Computed properties of Sr2RuN2 (I4/mmm)

This crystal was derived from Ba2RuN2 (I4/mmm) by replacing Ba by Sr.

Method
VASP relaxed the cell in r2SCAN, with PBE PAW potentials (N, Sr_sv, Ru_pv), a 520 eV cutoff, Gaussian smearing of 0.1 eV. A copy was also relaxed with PBEsol (VASP), the machine-learned potential MACE-MPA-0 and MS-B86bl (VASP).

Computing times, on virtual CPUs of a shared AMD EPYC server
Method | k-points | One run
r2SCAN (VASP) | 10×10×10 | not given
r2SCAN (GPAW) | 10×10×10 | 16 min on 8 CPUs
PBEsol (VASP) | 10×10×10 | not given
MS-B86bl (VASP) | 10×10×10 | not given
HSE06 (VASP) | 6×6×6 | not given
MACE-MPA-0 | n/a | under 1 s on 1 CPU
PBEsol+DMFT (w2dynamics) | 10×10×10 | not given
One run is the wall time to compute the 5-atom cell from scratch, at fixed geometry with those k-points, plus any analysis of its bands, orbitals and charges, which differs between methods. DMFT's k-points and times are for primitive cells, which can have fewer atoms, and one run covers its bands and all the iterations of its loop.

MS-B86bl is a meta-GGA “made simple”, meant for molecules on metals.

Properties
Property | r2SCAN | PBEsol | MACE-MPA-0 | MS-B86bl
Formation energy (eV/atom) | −0.646 | −0.532 | −0.499 | −0.347
Volume per atom (Å³) | 19.28 | 18.65 | 19.42 | 19.81
Bulk modulus (GPa) | n/a | 73 | 62 | n/a
Shear modulus (GPa) | n/a | 36 | 32 | n/a
Debye temperature from elasticity (K) | n/a | 321 | 304 | n/a
Highest TO phonon at Γ (cm⁻¹) | 838 | 815 | 764 | n/a

It has no band gap in r2SCAN. Dynamical mean-field theory (PBEsol+DMFT in w2dynamics; U = 4.8 eV and J = 0.62 eV on Ru d; a static U of 6 eV on N p) describes the paramagnet at 600 K. Such results depend on U and J, and some true Mott insulators stay metals. The paramagnet is a Fermi liquid. It has a mass enhancement of 1.1 and no large unscreened d moment.

Stability
At 0 K, r2SCAN finds no imaginary vibration at the zone centre, though MACE-MPA-0 finds a vibration that is very soft or unstable.

Structure
Tetragonal, I4/mmm (No. 139), with a = 3.909 Å, c = 12.618 Å
N 4e (0, 0, 0.1440)
Ru 2a (0, 0, 0)
Sr 4e (0, 0, 0.3579)

Sr has 5 N at 2.70 to 2.76 Å.